Relaxed structures: MnFe2Co2

Films of MnFe2Co2 were cut with (001) or (010) faces. Each has the bulk's composition, and bare surfaces. Indices refer to the conventional cell of the ordered crystal (Fmmm). The in-plane lattice was held at the bulk's, and all atoms relaxed.

MnFe2Co2 (Fmmm), spin-polarized, relaxed in r2SCAN:
{"group": "Fmmm", "cell": {"a": 2.917, "b": 4.066, "c": 20.224}, "sites": [["Co", "8i", 0, 0, 0.2018], ["Fe", "8i", 0, 0, 0.3946], ["Mn", "4a", 0, 0, 0]]}

MnFe2Co2 (Fmmm), spin-polarized, relaxed in PBEsol:
{"group": "Fmmm", "cell": {"a": 2.754, "b": 3.935, "c": 19.764}, "sites": [["Co", "8i", 0, 0, 0.1999], ["Fe", "8i", 0, 0, 0.4], ["Mn", "4a", 0, 0, 0]]}

The (001) surface of MnFe2Co2 (Fmmm), 9.9 Å film, spin-polarized, relaxed in r2SCAN:
5
Lattice="2.5015 0.0287 0 -0.829 2.3603 0 0 0 20.9024" pbc="T T F"
Co 0.836 1.195 6.427
Fe 0 0 8.309
Mn 0.836 1.195 10.451
Fe 0 0 12.593
Co 0.836 1.195 14.476

The (001) surface of MnFe2Co2 (Fmmm), 9.9 Å film, spin-polarized, relaxed in PBEsol:
5
Lattice="2.4014 -0.0001 0 -0.8218 2.2564 0 0 0 20.9024" pbc="T T F"
Co 0.79 1.128 6.54
Fe 0 0 8.464
Mn 0.79 1.128 10.451
Fe 0 0 12.439
Co 0.79 1.128 14.362

The (010) surface of MnFe2Co2 (Fmmm), 7.9 Å film, spin-polarized, relaxed in r2SCAN:
20
Lattice="10.2167 -0.0484 0 -0.4025 2.8884 0 0 0 18.9016" pbc="T T F"
Mn -0.201 1.444 6.033
Fe 2.174 0.303 6.462
Fe 7.641 2.537 6.462
Co 5.96 0.831 6.561
Co 3.854 2.009 6.561
Mn 0 0 8.295
Fe 7.905 1.102 8.448
Fe 1.909 1.738 8.448
Co 4.039 0.563 8.469
Co 5.775 2.277 8.469
Co 5.977 0.833 10.433
Co 3.838 2.007 10.433
Fe 2.111 0.294 10.454
Fe 7.703 2.546 10.454
Mn -0.201 1.444 10.607
Co 4.055 0.565 12.34
Co 5.759 2.275 12.34
Fe 7.842 1.093 12.439
Fe 1.972 1.747 12.439
Mn 0 0 12.869

The (010) surface of MnFe2Co2 (Fmmm), 7.9 Å film, spin-polarized, relaxed in PBEsol (doubtful):
20
Lattice="9.9777 0.0001 0 -0.3802 2.7279 0 0 0 18.9016" pbc="T T F"
Fe 2.027 0.282 6.396
Fe 7.571 2.446 6.396
Co 5.864 0.817 6.538
Co 3.734 1.911 6.538
Mn -0.19 1.364 6.662
Mn 0 0 8.422
Co 3.909 0.545 8.45
Co 5.689 2.183 8.45
Fe 7.819 1.09 8.454
Fe 1.779 1.638 8.454
Fe 1.969 0.274 10.448
Fe 7.629 2.454 10.448
Co 5.879 0.819 10.452
Mn -0.19 1.364 10.48
Co 3.719 1.909 10.452
Mn 0 0 12.24
Co 3.924 0.547 12.364
Co 5.674 2.181 12.364
Fe 7.761 1.082 12.505
Fe 1.837 1.646 12.505
